Relaxed structures: Mg5Zn

Films of Mg5Zn with (11-20) faces were cut to different thicknesses. Each has the bulk's composition, and bare surfaces. The in-plane lattice was held at the bulk's, and all atoms relaxed.

Mg5Zn (P-6m2), relaxed in r2SCAN:
{"group": "P-6m2", "cell": {"a": 3.151, "c": 14.718}, "sites": [["Mg", "1a", 0, 0, 0], ["Mg", "2g", 0, 0, 0.3523], ["Mg", "2i", "2/3", "1/3", 0.1761], ["Zn", "1f", "2/3", "1/3", 0.5]]}

Mg5Zn (P-6m2), relaxed in PBEsol:
{"group": "P-6m2", "cell": {"a": 3.146, "c": 14.69}, "sites": [["Mg", "1a", 0, 0, 0], ["Mg", "2g", 0, 0, 0.3526], ["Mg", "2i", "2/3", "1/3", 0.1762], ["Zn", "1f", "2/3", "1/3", 0.5]]}

The (11-20) surface of Mg5Zn (P-6m2), 4.7 Å film, relaxed in r2SCAN:
18
Lattice="14.7166 0 0 0 5.4574 0 0 0 16.1266" pbc="T T F"
Mg 0 2.706 6.521
Mg 5.434 2.749 6.497
Mg 9.283 2.749 6.497
Mg 2.597 4.53 6.51
Mg 12.12 4.53 6.51
Zn 7.358 4.726 6.625
Mg 0 0.019 8.063
Mg 5.057 0.016 8.063
Mg 9.659 0.016 8.063
Zn 7.358 1.451 8.063
Mg 2.637 1.818 8.063
Mg 12.08 1.818 8.063
Zn 7.358 4.726 9.502
Mg 0 2.706 9.605
Mg 5.434 2.749 9.63
Mg 9.283 2.749 9.63
Mg 2.597 4.53 9.617
Mg 12.12 4.53 9.617

The (11-20) surface of Mg5Zn (P-6m2), 4.7 Å film, relaxed in PBEsol:
18
Lattice="14.688 0 0 0 5.4494 0 0 0 16.1266" pbc="T T F"
Mg 0 2.696 6.511
Mg 5.434 2.728 6.478
Mg 9.254 2.728 6.478
Mg 2.593 4.536 6.495
Mg 12.095 4.536 6.495
Zn 7.344 4.732 6.61
Mg 0 0.019 8.063
Mg 5.045 0.006 8.063
Mg 9.643 0.006 8.063
Zn 7.344 1.452 8.063
Mg 2.645 1.826 8.063
Mg 12.043 1.826 8.063
Zn 7.344 4.732 9.517
Mg 0 2.696 9.616
Mg 5.434 2.728 9.649
Mg 9.254 2.728 9.649
Mg 2.593 4.536 9.632
Mg 12.095 4.536 9.632

The (11-20) surface of Mg5Zn (P-6m2), 6.3 Å film, relaxed in r2SCAN:
24
Lattice="14.7166 0 0 0 5.4574 0 0 0 17.6899" pbc="T T F"
Mg 0 2.778 6.518
Mg 5.121 2.83 6.522
Mg 9.596 2.83 6.522
Mg 2.575 4.591 6.518
Mg 12.142 4.591 6.518
Zn 7.358 4.162 7.469
Zn 7.358 1.566 7.586
Mg 0 0.047 7.996
Mg 2.555 1.854 7.991
Mg 12.162 1.854 7.991
Mg 5.112 0.092 8.053
Mg 9.605 0.092 8.053
Mg 5.112 2.821 9.637
Mg 9.605 2.821 9.637
Mg 0 2.775 9.694
Mg 2.555 4.582 9.699
Mg 12.162 4.582 9.699
Zn 7.358 4.295 10.104
Zn 7.358 1.433 10.221
Mg 0 0.05 11.172
Mg 5.121 0.101 11.167
Mg 9.596 0.101 11.167
Mg 2.575 1.862 11.172
Mg 12.142 1.862 11.172

The (11-20) surface of Mg5Zn (P-6m2), 6.3 Å film, relaxed in PBEsol:
24
Lattice="14.688 0 0 0 5.4494 0 0 0 17.6899" pbc="T T F"
Mg 0 2.767 6.519
Mg 5.113 2.822 6.522
Mg 9.575 2.822 6.522
Mg 2.571 4.596 6.516
Mg 12.117 4.596 6.516
Zn 7.344 4.143 7.509
Zn 7.344 1.549 7.578
Mg 0 0.048 7.995
Mg 2.555 1.857 7.994
Mg 12.133 1.857 7.994
Mg 5.1 0.095 8.057
Mg 9.588 0.095 8.057
Mg 5.1 2.819 9.633
Mg 9.588 2.819 9.633
Mg 0 2.773 9.695
Mg 2.555 4.582 9.696
Mg 12.133 4.582 9.696
Zn 7.344 4.273 10.112
Zn 7.344 1.418 10.181
Mg 0 0.043 11.171
Mg 5.113 0.097 11.168
Mg 9.575 0.097 11.168
Mg 2.571 1.871 11.174
Mg 12.117 1.871 11.174

The (11-20) surface of Mg5Zn (P-6m2), 7.8 Å film, relaxed in r2SCAN:
30
Lattice="14.7166 0 0 0 5.4574 0 0 0 19.2533" pbc="T T F"
Mg 0 2.724 6.488
Mg 5.086 2.785 6.49
Mg 9.631 2.785 6.49
Mg 2.508 4.562 6.491
Mg 12.209 4.562 6.491
Zn 7.358 4.074 7.435
Zn 7.358 1.5 7.485
Mg 0 0.023 8.015
Mg 5.037 0.039 7.965
Mg 9.68 0.039 7.965
Mg 2.585 1.842 8.027
Mg 12.132 1.842 8.027
Zn 7.358 0.007 9.627
Mg 0 2.765 9.627
Mg 5.69 2.786 9.627
Mg 9.026 2.786 9.627
Mg 2.598 4.526 9.627
Mg 12.119 4.526 9.627
Mg 0 0.023 11.239
Mg 2.585 1.842 11.226
Mg 12.132 1.842 11.226
Mg 5.037 0.039 11.288
Mg 9.68 0.039 11.288
Zn 7.358 1.5 11.768
Zn 7.358 4.074 11.819
Mg 0 2.724 12.765
Mg 5.086 2.785 12.763
Mg 9.631 2.785 12.763
Mg 2.508 4.562 12.763
Mg 12.209 4.562 12.763

The (11-20) surface of Mg5Zn (P-6m2), 7.8 Å film, relaxed in PBEsol:
30
Lattice="14.688 0 0 0 5.4494 0 0 0 19.2533" pbc="T T F"
Mg 0 2.71 6.471
Mg 5.08 2.779 6.472
Mg 9.608 2.779 6.472
Mg 2.502 4.563 6.469
Mg 12.186 4.563 6.469
Zn 7.344 4.069 7.44
Zn 7.344 1.494 7.477
Mg 0 0.015 8.011
Mg 5.027 0.041 7.964
Mg 9.661 0.041 7.964
Mg 2.581 1.841 8.027
Mg 12.107 1.841 8.027
Zn 7.344 0.018 9.627
Mg 0 2.755 9.627
Mg 5.699 2.781 9.627
Mg 8.989 2.781 9.627
Mg 2.599 4.517 9.627
Mg 12.089 4.517 9.627
Mg 0 0.015 11.243
Mg 2.581 1.841 11.227
Mg 12.107 1.841 11.227
Mg 5.027 0.041 11.289
Mg 9.661 0.041 11.289
Zn 7.344 1.494 11.777
Zn 7.344 4.069 11.813
Mg 0 2.71 12.782
Mg 5.08 2.779 12.782
Mg 9.608 2.779 12.782
Mg 2.502 4.563 12.784
Mg 12.186 4.563 12.784

The (11-20) surface of Mg5Zn (P-6m2), 9.4 Å film, relaxed in r2SCAN:
36
Lattice="14.7166 0 0 0 5.4574 0 0 0 20.8166" pbc="T T F"
Mg 0 2.779 6.463
Mg 5.172 2.766 6.537
Mg 9.545 2.766 6.537
Mg 2.569 4.523 6.486
Mg 12.148 4.523 6.486
Zn 7.358 4.119 7.419
Mg 0 0.035 7.956
Mg 5.058 0.054 8.028
Mg 9.658 0.054 8.028
Mg 2.553 1.827 7.96
Mg 12.164 1.827 7.96
Zn 7.358 1.582 8.191
Mg 0 2.755 9.607
Mg 5.118 2.835 9.579
Mg 9.598 2.835 9.579
Mg 2.544 4.576 9.629
Mg 12.173 4.576 9.629
Zn 7.358 4.686 9.902
Zn 7.358 1.957 10.914
Mg 0 0.026 11.209
Mg 5.118 0.106 11.238
Mg 9.598 0.106 11.238
Mg 2.544 1.847 11.188
Mg 12.173 1.847 11.188
Zn 7.358 4.311 12.626
Mg 5.058 2.782 12.788
Mg 9.658 2.782 12.788
Mg 0 2.764 12.86
Mg 2.553 4.556 12.856
Mg 12.164 4.556 12.856
Zn 7.358 1.39 13.398
Mg 5.172 0.038 14.279
Mg 9.545 0.038 14.279
Mg 2.569 1.794 14.33
Mg 12.148 1.794 14.33
Mg 0 0.05 14.353

The (11-20) surface of Mg5Zn (P-6m2), 9.4 Å film, relaxed in PBEsol:
36
Lattice="14.688 0 0 0 5.4494 0 0 0 20.8166" pbc="T T F"
Mg 0 2.759 6.456
Mg 5.172 2.751 6.534
Mg 9.516 2.751 6.534
Mg 2.561 4.523 6.481
Mg 12.127 4.523 6.481
Zn 7.344 4.114 7.443
Mg 0 0.035 7.967
Mg 5.047 0.056 8.026
Mg 9.641 0.056 8.026
Mg 2.55 1.825 7.966
Mg 12.138 1.825 7.966
Zn 7.344 1.573 8.219
Mg 0 2.756 9.612
Mg 5.107 2.837 9.585
Mg 9.581 2.837 9.585
Mg 2.54 4.572 9.634
Mg 12.148 4.572 9.634
Zn 7.344 4.679 9.915
Zn 7.344 1.955 10.901
Mg 0 0.031 11.205
Mg 5.107 0.113 11.231
Mg 9.581 0.113 11.231
Mg 2.54 1.847 11.182
Mg 12.148 1.847 11.182
Zn 7.344 4.298 12.598
Mg 0 2.76 12.85
Mg 5.047 2.781 12.79
Mg 9.641 2.781 12.79
Mg 2.55 4.55 12.851
Mg 12.138 4.55 12.851
Zn 7.344 1.389 13.373
Mg 5.172 0.026 14.283
Mg 9.516 0.026 14.283
Mg 2.561 1.798 14.336
Mg 12.127 1.798 14.336
Mg 0 0.034 14.36
